Relaxed structures: VPt

A uniaxial stress strained VPt along [001]. Positive strain is tensile. The atoms and the rest of the lattice relaxed, so that the only stress is the imposed one.

VPt (Pmma), relaxed in rVV10 (Quantum ESPRESSO):
{"group": "Pmma", "cell": {"a": 4.431, "b": 2.719, "c": 4.829}, "sites": [["Pt", "2f", 0.25, 0.5, 0.3191], ["V", "2e", 0.25, 0, 0.8301]]}

VPt (Pmma), +1.5% uniaxial strain along [001], relaxed in r2SCAN (our DFT code):
{"group": "Pmma", "cell": {"a": 4.353, "b": 2.676, "c": 4.849}, "sites": [["Pt", "2f", 0.25, 0.5, 0.3197], ["V", "2e", 0.25, 0, 0.8316]]}

VPt (Pmma), +1.5% uniaxial strain along [001], relaxed in PBEsol (our DFT code):
{"group": "Pmma", "cell": {"a": 4.33, "b": 2.663, "c": 4.818}, "sites": [["Pt", "2f", 0.25, 0.5, 0.3203], ["V", "2e", 0.25, 0, 0.8315]]}

VPt (Pmma), +1.5% uniaxial strain along [001], relaxed in rVV10 (Quantum ESPRESSO):
{"group": "Pmma", "cell": {"a": 4.408, "b": 2.713, "c": 4.901}, "sites": [["Pt", "2f", 0.25, 0.5, 0.3192], ["V", "2e", 0.25, 0, 0.832]]}

VPt (Pmma), +1.5% uniaxial strain along [001], relaxed in LAK (VASP):
{"group": "Pmma", "cell": {"a": 4.394, "b": 2.699, "c": 4.896}, "sites": [["Pt", "2f", 0.25, 0.5, 0.3181], ["V", "2e", 0.25, 0, 0.8305]]}

VPt (Pmma), +1.5% uniaxial strain along [001], relaxed in HSE06 (our DFT code):
{"group": "Pmma", "cell": {"a": 4.326, "b": 2.656, "c": 4.837}, "sites": [["Pt", "2f", 0.25, 0.5, 0.3211], ["V", "2e", 0.25, 0, 0.835]]}

VPt (Pmma), +3% uniaxial strain along [001], relaxed in r2SCAN (our DFT code):
{"group": "Pmma", "cell": {"a": 4.328, "b": 2.671, "c": 4.921}, "sites": [["Pt", "2f", 0.25, 0.5, 0.3195], ["V", "2e", 0.25, 0, 0.8336]]}

VPt (Pmma), +3% uniaxial strain along [001], relaxed in PBEsol (our DFT code):
{"group": "Pmma", "cell": {"a": 4.308, "b": 2.658, "c": 4.889}, "sites": [["Pt", "2f", 0.25, 0.5, 0.3203], ["V", "2e", 0.25, 0, 0.8334]]}

VPt (Pmma), +3% uniaxial strain along [001], relaxed in rVV10 (Quantum ESPRESSO):
{"group": "Pmma", "cell": {"a": 4.384, "b": 2.709, "c": 4.974}, "sites": [["Pt", "2f", 0.25, 0.5, 0.3191], ["V", "2e", 0.25, 0, 0.8339]]}

VPt (Pmma), +3% uniaxial strain along [001], relaxed in LAK (VASP):
{"group": "Pmma", "cell": {"a": 4.373, "b": 2.694, "c": 4.968}, "sites": [["Pt", "2f", 0.25, 0.5, 0.3177], ["V", "2e", 0.25, 0, 0.832]]}

VPt (Pmma), +3% uniaxial strain along [001], relaxed in HSE06 (our DFT code):
{"group": "Pmma", "cell": {"a": 4.3, "b": 2.652, "c": 4.909}, "sites": [["Pt", "2f", 0.25, 0.5, 0.3212], ["V", "2e", 0.25, 0, 0.8381]]}

VPt (Pmma), +4.5% uniaxial strain along [001], relaxed in r2SCAN (our DFT code):
{"group": "Pmma", "cell": {"a": 4.303, "b": 2.668, "c": 4.993}, "sites": [["Pt", "2f", 0.25, 0.5, 0.3192], ["V", "2e", 0.25, 0, 0.8359]]}

VPt (Pmma), +4.5% uniaxial strain along [001], relaxed in PBEsol (our DFT code):
{"group": "Pmma", "cell": {"a": 4.285, "b": 2.655, "c": 4.961}, "sites": [["Pt", "2f", 0.25, 0.5, 0.32], ["V", "2e", 0.25, 0, 0.8353]]}

VPt (Pmma), +4.5% uniaxial strain along [001], relaxed in rVV10 (Quantum ESPRESSO):
{"group": "Pmma", "cell": {"a": 4.359, "b": 2.706, "c": 5.046}, "sites": [["Pt", "2f", 0.25, 0.5, 0.3188], ["V", "2e", 0.25, 0, 0.8361]]}

VPt (Pmma), +4.5% uniaxial strain along [001], relaxed in LAK (VASP):
{"group": "Pmma", "cell": {"a": 4.349, "b": 2.693, "c": 5.041}, "sites": [["Pt", "2f", 0.25, 0.5, 0.3173], ["V", "2e", 0.25, 0, 0.8346]]}

VPt (Pmma), +4.5% uniaxial strain along [001], relaxed in HSE06 (our DFT code):
{"group": "Pmma", "cell": {"a": 4.271, "b": 2.65, "c": 4.98}, "sites": [["Pt", "2f", 0.25, 0.5, 0.3206], ["V", "2e", 0.25, 0, 0.842]]}

VPt (Pmma), +4.5% uniaxial strain along [001], other dimensions held, relaxed in r2SCAN (our DFT code):
{"group": "Pmma", "cell": {"a": 4.376, "b": 2.681, "c": 4.993}, "sites": [["Pt", "2f", 0.25, 0.5, 0.3189], ["V", "2e", 0.25, 0, 0.8335]]}

VPt (Pmma), +4.5% uniaxial strain along [001], other dimensions held, relaxed in PBEsol (our DFT code):
{"group": "Pmma", "cell": {"a": 4.352, "b": 2.669, "c": 4.961}, "sites": [["Pt", "2f", 0.25, 0.5, 0.3198], ["V", "2e", 0.25, 0, 0.8333]]}

VPt (Pmma), +4.5% uniaxial strain along [001], other dimensions held, relaxed in rVV10 (Quantum ESPRESSO):
{"group": "Pmma", "cell": {"a": 4.431, "b": 2.719, "c": 5.046}, "sites": [["Pt", "2f", 0.25, 0.5, 0.3184], ["V", "2e", 0.25, 0, 0.8341]]}

VPt (Pmma), +4.5% uniaxial strain along [001], other dimensions held, relaxed in LAK (VASP):
{"group": "Pmma", "cell": {"a": 4.417, "b": 2.704, "c": 5.041}, "sites": [["Pt", "2f", 0.25, 0.5, 0.3168], ["V", "2e", 0.25, 0, 0.8343]]}

VPt (Pmma), +4.5% uniaxial strain along [001], other dimensions held, relaxed in HSE06 (our DFT code):
{"group": "Pmma", "cell": {"a": 4.357, "b": 2.66, "c": 4.98}, "sites": [["Pt", "2f", 0.25, 0.5, 0.3208], ["V", "2e", 0.25, 0, 0.838]]}
